Mn3Ti2Si3 (Ima2)

The starting structure is that of Ta2Mo3Si3 (Ibam), with Mo replaced by Mn, and Ta replaced by Ti.

Method
VASP relaxed the atoms and the lattice in PBE, with PBE PAW potentials (Si, Ti_pv, Mn_pv), a 520 eV cutoff, Gaussian smearing of 0.1 eV and 6×6×6 k-points along the computed cell's own vectors. The spins are collinear and spin–orbit coupling is left out, so no moment has an orbital part. An atom's moment is the part within a sphere round it, so the atoms' moments needn't add up to the cell's. In a test, such moments on V to Ni lay typically 0.2 to 0.4 μB from measured ordered moments. In a test, a search of spin orders like the one below ended with antiparallel spins for three in four known antiferromagnets, and with parallel ones for seven in eight ferromagnets.

Computing times, on virtual CPUs of a shared Intel Xeon server
Method | k-points | Work | Runs | Total CPU time
PBE (VASP) | 6×6×6 | 1 cell of 16 atoms, relaxed | 10 | 8.7 h
A total includes any relaxation, mostly from another method's geometry, and further runs for band edges, spin states, other properties or references, whose cells and meshes can differ.

A machine-learned potential finds that the relaxed structure, once disturbed, distorts and gains about 10 meV per atom or more. The relaxed crystal lies within 0.1 Å of the higher symmetry Ibam. In a test of crystals so near a higher symmetry, about one in twenty had stopped over 1 meV per atom short of its minimum. The PBE formation energy is against the pure elements, each relaxed by the same method, and has no fitted corrections. In a test on known compounds, such values lay typically 0.05 eV per atom from measured enthalpies, and over 0.18 in one case of ten. It doesn't show whether the crystal is stable against other compounds.

Results
Property | Method and value
Net spin moment of the 16-atom cell | PBE gives 2.92 μB
Formation energy | PBE gives −0.522 eV/atom
Volume | PBE gives 13.07 Å³ per atom

In PBE the state given has antiparallel spins that don't cancel, and no gap or one of under 0.1 eV. Its spins started with sizes of 4 μB on Mn. The crystal was first relaxed from a start with parallel spins, and two other patterns of signs were then tried at that geometry. The lower lay 25 meV per atom of Mn below the first state, so it was relaxed in its turn and is the one given. The first had parallel spins, with a net moment of 6.12 μB for this cell. An order that wasn't tried may lie lower. The relaxation kept the symmetry of the atoms and their starting spins. Any distortions of under 0.02 Å were then averaged out. The crystal started in the space group Ibam and ended in Ima2. That change may belong to this one state at 0 K, and need not be seen in a sample.

Structure
The crystal is orthorhombic, Ima2 (No. 46), with a = 4.836 Å, b = 9.156 Å, c = 9.442 Å. These and the sites are of the conventional cell, and the computed one has 16 atoms.

Element | Site | Position | Spin moment in PBE (μB)
Si | 4a | 0, 0, 0.2498 | 0.00
Si | 4b | 1/4, 0.6491, 0.0906 | −0.02
Si | 4b | 1/4, 0.3483, 0.4091 | −0.01
Ti | 4b | 1/4, 0.2350, 0.1609 | −0.16
Ti | 4b | 3/4, 0.2333, 0.3375 | 0.11
Mn | 4b | 1/4, 0.0787, 0.4570 | 1.74
Mn | 4b | 3/4, 0.0773, 0.0424 | −1.80
Mn | 4a | 0, 0, 0.7525 | 1.61